Magnetic moments of RbFeCrF6 (Imma)

The starting structure is that of RbCoCrF6 (Imma), with Cr replaced by Fe, and Co replaced by Cr.

VASP relaxed the atoms and the lattice in PBE+U, with PBE PAW potentials (F, Cr_pv, Fe_pv, Rb_sv), a 520 eV cutoff, Gaussian smearing of 0.05 eV, U = 3.7 eV on Cr d, U = 5.3 eV on Fe d and 4×4×4 k-points along the computed cell's own vectors. r2SCAN was run once at that geometry, with no U, from the same starting spins. Its potential for Cr has the 3p shell in the core. The spins are collinear and spin–orbit coupling is left out, so no moment has an orbital part. An atom's moment is the part within a sphere round it, so the atoms' moments needn't add up to the cell's. In a test, such moments on V to Ni lay typically 0.2 to 0.4 μB from measured ordered moments. In a test, a search of spin orders like the one below ended with antiparallel spins for three in four known antiferromagnets, and with parallel ones for seven in eight ferromagnets.

Computing times, on virtual CPUs of a shared Intel Xeon server
Method | k-points | Work | Runs | Total CPU time
PBE+U (VASP) | 4×4×4 | 1 cell of 18 atoms, relaxed | 7 | 12 h
r2SCAN (VASP) | 4×4×4 | 1 cell of 18 atoms, fixed geometry | 1 | 3.3 h
A total includes any relaxation, mostly from another method's geometry, and further runs for band edges, spin states, other properties or references, whose cells and meshes can differ.

The PBE+U formation energy is against the pure elements, each relaxed by the same method but with no U on Cr or Fe. It includes the fitted corrections of Wang et al. (2021) that the Materials Project uses: −0.462 eV for each F, −1.999 eV for each Cr and −2.256 eV for each Fe. In a test on known compounds, such values lay typically 0.05 eV per atom from measured enthalpies, and over 0.18 in one case of ten. It doesn't show whether the crystal is stable against other compounds.

The crystal is orthorhombic (Imma). Its 18-atom cell in JSON:
{"lattice_angstrom": [[-3.7588, 3.6591, 5.3118], [3.7588, -3.6591, 5.3118], [3.7588, 3.6591, -5.3118]], "species": ["F", "F", "F", "F", "F", "F", "F", "F", "F", "F", "F", "F", "Cr", "Cr", "Fe", "Fe", "Rb", "Rb"], "fractional": [[0.3318, 0.5818, 0.75], [0.9474, 0.1974, 0.75], [0.314, 0.1618, 0.728], [0.9338, 0.5861, 0.772], [0.314, 0.5861, 0.1523], [0.9338, 0.1618, 0.3477], [0.6682, 0.4182, 0.25], [0.0526, 0.8026, 0.25], [0.686, 0.8382, 0.272], [0.0662, 0.4139, 0.228], [0.686, 0.4139, 0.8477], [0.0662, 0.8382, 0.6523], [0.0, 0.5, 0.0], [0.0, 0.0, 0.5], [0.0, 0.5, 0.5], [0.5, 0.5, 0.0], [0.383, 0.133, 0.25], [0.617, 0.867, 0.75]]}

Spin moments in μB, in the same order of atoms:
PBE+U: 0.00 0.00 −0.02 0.02 −0.01 0.01 0.00 0.00 −0.02 0.02 −0.01 0.01 2.91 −2.91 3.78 −3.78 0.00 0.00
r2SCAN: 0.00 0.00 −0.04 0.04 −0.02 0.02 0.00 0.00 −0.04 0.04 −0.02 0.02 2.90 −2.90 3.73 −3.73 0.00 0.00

Net spin moment of the 18-atom cell: PBE+U gives 0.00 μB, r2SCAN gives 0.00 μB
Formation energy: PBE+U gives −2.954 eV/atom
Volume: PBE+U gives 16.23 Å³ per atom

In PBE+U the state given has antiparallel spins that cancel, and a gap at the computed k-points. Its spins started with sizes of 4 μB on Cr and 5 μB on Fe. The crystal was first relaxed from a start with parallel spins, and two other patterns of signs were then tried at that geometry. The lower lay 5 meV per atom of Cr or Fe below the first state, so it was relaxed in its turn and is the one given. The first had parallel spins, with a net moment of 14.00 μB for this cell. So small a difference leaves the true order open. The relaxation kept the symmetry of the atoms and their starting spins. Any distortions of under 0.02 Å were then averaged out.